Relaxed structures: TiNbAl2

One point defect at a time was put into TiNbAl2: Al vacancy; Ti-on-Al antisite; Nb vacancy. The perfect cell has 32 atoms. Its lattice was held, and the atoms relaxed.

TiNbAl2 (P4/mmm), relaxed in r2SCAN (our DFT code):
{"group": "P4/mmm", "cell": {"a": 3.99, "c": 4.089}, "sites": [["Al", "2e", 0, 0.5, 0.5], ["Nb", "1c", 0.5, 0.5, 0], ["Ti", "1a", 0, 0, 0]]}

TiNbAl2 (P4/mmm), relaxed in PBEsol (Quantum ESPRESSO):
{"group": "P4/mmm", "cell": {"a": 3.961, "c": 4.072}, "sites": [["Al", "2e", 0, 0.5, 0.5], ["Nb", "1c", 0.5, 0.5, 0], ["Ti", "1a", 0, 0, 0]]}

A neutral Al vacancy in TiNbAl2 (P4/mmm), 32-atom cell, relaxed in r2SCAN (our DFT code):
{"group": "Fmmm", "cell": {"a": 8.179, "b": 15.962, "c": 15.962}, "sites": [["Al", "4b", 0, 0, 0.5], ["Al", "8c", 0, 0.25, 0.25], ["Al", "8h", 0, 0.2496, 0.5], ["Al", "8i", 0, 0, 0.2513], ["Al", "16m", 0, 0.1237, 0.3756], ["Al", "16m", 0, 0.1262, 0.1253], ["Nb", "16k", 0.25, 0.1245, 0.25], ["Nb", "16o", 0.2455, 0.1253, 0], ["Ti", "16j", 0.25, 0.25, 0.1246], ["Ti", "16n", 0.2436, 0, 0.1234]]}

A neutral Al vacancy in TiNbAl2 (P4/mmm), 32-atom cell, relaxed in PBEsol (Quantum ESPRESSO):
{"group": "Fmmm", "cell": {"a": 8.145, "b": 15.843, "c": 15.843}, "sites": [["Al", "4a", 0, 0, 0], ["Al", "8c", 0, 0.25, 0.25], ["Al", "8h", 0, 0.2484, 0], ["Al", "8i", 0, 0, 0.2487], ["Al", "16m", 0, 0.1238, 0.1238], ["Al", "16m", 0, 0.1257, 0.3745], ["Nb", "16k", 0.25, 0.1244, 0.25], ["Nb", "16o", 0.2426, 0.125, 0.5], ["Ti", "16j", 0.25, 0.25, 0.1246], ["Ti", "16n", 0.244, 0, 0.3769]]}

A neutral Ti-on-Al antisite in TiNbAl2 (P4/mmm), 32-atom cell, relaxed in r2SCAN (our DFT code):
{"group": "Fmmm", "cell": {"a": 8.179, "b": 15.962, "c": 15.962}, "sites": [["Al", "4b", 0, 0, 0.5], ["Al", "8c", 0, 0.25, 0.25], ["Al", "8h", 0, 0.2489, 0.5], ["Al", "8i", 0, 0, 0.2505], ["Al", "16m", 0, 0.1249, 0.1252], ["Al", "16m", 0, 0.1249, 0.3752], ["Nb", "16k", 0.25, 0.1258, 0.25], ["Nb", "16o", 0.2453, 0.1247, 0], ["Ti", "4a", 0, 0, 0], ["Ti", "16j", 0.25, 0.25, 0.1255], ["Ti", "16n", 0.2468, 0, 0.1253]]}

A neutral Ti-on-Al antisite in TiNbAl2 (P4/mmm), 32-atom cell, relaxed in PBEsol (Quantum ESPRESSO):
{"group": "Fmmm", "cell": {"a": 8.145, "b": 15.843, "c": 15.843}, "sites": [["Al", "4a", 0, 0, 0], ["Al", "8c", 0, 0.25, 0.25], ["Al", "8h", 0, 0.2485, 0], ["Al", "8i", 0, 0, 0.2492], ["Al", "16m", 0, 0.1248, 0.1246], ["Al", "16m", 0, 0.125, 0.3746], ["Nb", "16k", 0.25, 0.1259, 0.25], ["Nb", "16o", 0.2442, 0.1242, 0.5], ["Ti", "4b", 0, 0, 0.5], ["Ti", "16j", 0.25, 0.25, 0.1252], ["Ti", "16n", 0.2464, 0, 0.3745]]}

A neutral Nb vacancy in TiNbAl2 (P4/mmm), 32-atom cell, relaxed in r2SCAN (our DFT code):
{"group": "I4/mmm", "cell": {"a": 11.287, "c": 8.179}, "sites": [["Al", "16k", 0.1256, 0.3744, 0.25], ["Al", "16m", 0.1239, 0.1239, 0.248], ["Nb", "2b", 0, 0, 0.5], ["Nb", "4c", 0, 0.5, 0], ["Nb", "8h", 0.2492, 0.2492, 0], ["Ti", "8i", 0, 0.2472, 0], ["Ti", "8j", 0, 0.2475, 0.5]]}

A neutral Nb vacancy in TiNbAl2 (P4/mmm), 32-atom cell, relaxed in PBEsol (Quantum ESPRESSO):
{"group": "I4/mmm", "cell": {"a": 11.203, "c": 8.145}, "sites": [["Al", "16k", 0.1255, 0.3745, 0.25], ["Al", "16m", 0.1237, 0.1237, 0.2475], ["Nb", "2b", 0, 0, 0.5], ["Nb", "4c", 0, 0.5, 0], ["Nb", "8h", 0.2494, 0.2494, 0], ["Ti", "8i", 0, 0.2472, 0], ["Ti", "8j", 0, 0.2475, 0.5]]}
